Orthorhombic Sr6ZnGa from first principles

Sr6ZnGa was built from Sr6ZnAl (I4/mmm) by rearranging the Al and Zn atoms into a pattern of space group Cmmm, then replacing Al by Ga.

How was it computed?
The geometry is from r2SCAN (VASP, 450 eV cutoff) under symmetry constraints. Single-point runs followed with the hybrid HSE06 (VASP). Values from PBEsol (GPAW) follow a separate relaxation.

Computing times, on virtual CPUs of a shared AMD EPYC server
Method | k-points | One run
r2SCAN (VASP) | 5×5×9 | not given
r2SCAN (GPAW) | 5×5×9 | 8.5 min on 8 CPUs
PBEsol (GPAW) | 5×5×9 | 3.5 min on 6 CPUs
HSE06 (VASP) | 4×4×8 | not given
HSEsol (VASP) | 4×4×8 | not given
One run is the wall time to compute the 8-atom cell from scratch, at fixed geometry with those k-points, plus any analysis of its bands, orbitals and charges, which differs between methods. HSE06 (VASP) takes its exact exchange from every second k-point along each axis. HSEsol (VASP) takes its exact exchange from every second k-point along each axis.

HSE06 tends to make a metal's bands too wide and its moments too large, so a GGA is often nearer to measurement. The density of states is a broadened average over interpolated bands, and can be 20% or more from the value at the Fermi level itself.

Where are the atoms?
The crystal is orthorhombic (Cmmm). Its primitive cell in JSON:
{"lattice_angstrom": [[-2.8231, -2.8231, -10.4145], [-2.8231, -2.8231, 10.4145], [-2.8464, 2.8464, 0.0]], "species": ["Ga", "Zn", "Sr", "Sr", "Sr", "Sr", "Sr", "Sr"], "fractional": [[0.5, 0.5, 0.0], [0.0, 0.0, 0.0], [0.7507, 0.2493, 0.0], [0.2493, 0.7507, 0.0], [0.1654, 0.3414, 0.5], [0.6586, 0.8346, 0.5], [0.3414, 0.1654, 0.5], [0.8346, 0.6586, 0.5]]}

What does the calculation predict?
Formation energy (eV/atom): r2SCAN gives −0.157, PBEsol gives −0.131
Volume per atom (Å³): r2SCAN gives 41.84, PBEsol gives 39.55
Density of states at E_F (states/eV per atom): r2SCAN gives 0.80, HSE06 gives 0.52, PBEsol gives 0.80

It has no band gap in r2SCAN. It has none in HSE06 or HSEsol either. Local-orbital LDA in the program SIESTA disagrees on the volume per atom, giving 36.19 Å³.

What is known of its stability?
At 0 K, the machine-learned potential SevenNet-l3i5 finds no imaginary vibration in a supercell of 32 atoms.